Computed properties of GdNaInHg (P4/nmm)

GdNaInHg was derived from SrCaIn2 (Fm-3m) by replacing Ca by Na, then making a 1 + 1 superlattice of In and Hg (001) planes, then replacing Sr by Gd.

How was it computed?
We optimised the atoms and lattice with plane-wave PBE, keeping the symmetry. For comparison we relaxed it with the machine-learned potential PET-OMat-S and r2SCAN.

Computing times, on virtual CPUs of a shared Intel Xeon (Granite Rapids) server
Method | k-points | One run
PBE | 7×7×5 | 2.4 min on 1 CPU
r2SCAN | 7×7×5 | 2.2 min on 2 CPUs
PET-OMat-S | n/a | under 1 s on 1 CPU
One run is the wall time to compute the 8-atom cell from scratch, at fixed geometry with those k-points, plus any analysis of its bands, orbitals and charges, which differs between methods.

The density of states is a broadened average over interpolated bands, and can be 20% or more from the value at the Fermi level itself. The orbitals' densities at the program's own Fermi level add up to more than the PBE density of states. Two such values in three are over 10% too low, and some by half. PBE: Without U the 4f levels lie too near the Fermi level. r2SCAN: Without U the 4f levels lie too near the Fermi level. Bulk GdNaInHg was computed with parallel spins. At its relaxed geometry under PBE, the lower of two antiparallel starts ends within 15 meV per magnetic atom, so the true order is left open.

Where are the atoms?
The crystal is tetragonal (P4/nmm). Its primitive cell in POSCAR format:
GdNaInHg
1.0
5.2589 0 0
0 5.2589 0
0 0 7.5584
Na Gd Hg In
2 2 2 2
Direct
0.5 0.5 0.0056
0 0 0.4944
0 0 0.0095
0.5 0.5 0.4905
0 0.5 0.25
0.5 0 0.25
0.5 0 0.75
0 0.5 0.75

What does the calculation predict?
Property | PBE | PET-OMat-S | r2SCAN
Formation energy (eV/atom) | −0.333 | −0.345 | −0.378
Spin moment per atom (μB) | 1.79 | n/a | 1.84
Volume per atom (Å³) | 26.13 | 26.26 | 25.30
Bulk modulus (GPa) | n/a | 38 | n/a
Density of states at E_F (states/eV per atom) | 0.82 | n/a | 0.43

It has no band gap in PBE, and the states at the Fermi level are mainly Gd f.

What is known of its stability?
At 0 K, PET-OMat-S finds no imaginary vibration in a supercell of 64 atoms.